Computed properties of Au3In2NiSn2 (Pmm2)

Au3In2NiSn2 was derived from Ag3In2NiSn2 (Pmm2; itself made from Ag3Sn by substitution) by replacing Ag by Au.

We optimised the atoms and lattice with plane-wave PBEsol in VASP, keeping the symmetry. For comparison we relaxed it with the machine-learned potential SevenNet-0 and rSCAN (VASP).

Computing times, on virtual CPUs of a shared server
Method | k-points | One run
PBEsol (VASP) | 9×7×6 | 2.4 min on 4 CPUs
rSCAN (VASP) | 9×7×6 | 2.9 min on 16 CPUs
SevenNet-0 | n/a | under 1 s on 1 CPU
One run is the wall time to compute the 8-atom cell from scratch, at fixed geometry with those k-points, plus any analysis of its bands, orbitals and charges, which differs between methods.

The cell's proportions changed by 45% as it relaxed. A machine-learned potential finds that this structure, once disturbed, distorts and gains at least 44 meV per atom. The density of states is a broadened average over interpolated bands, and can be 20% or more from the value at the Fermi level itself. The properties listed below are for a state with no moment on Ni.

The crystal is orthorhombic (Pmm2). Its primitive cell in extended XYZ format, in Å:
8
Lattice="3.643 0 0 0 6.9655 0 0 0 6.4911" pbc="T T T"
Ni 0 3.483 1.324
Au 1.822 0 5.014
Au 1.822 1.503 1.23
Au 1.822 5.462 1.23
In 0 2.019 5.601
In 0 4.946 5.601
Sn 0 0 2.757
Sn 1.822 3.483 3.208

Formation energy (eV/atom): PBEsol gives −0.092, SevenNet-0 gives −0.107
Volume per atom (Å³): PBEsol gives 20.59, SevenNet-0 gives 21.70, rSCAN gives 21.15
Bulk modulus (GPa): SevenNet-0 gives 65
Density of states at E_F (states/eV per atom): PBEsol gives 0.35, rSCAN gives 0.33

It has no band gap in PBEsol.

At 0 K, SevenNet-0 finds a vibration that is very soft or unstable.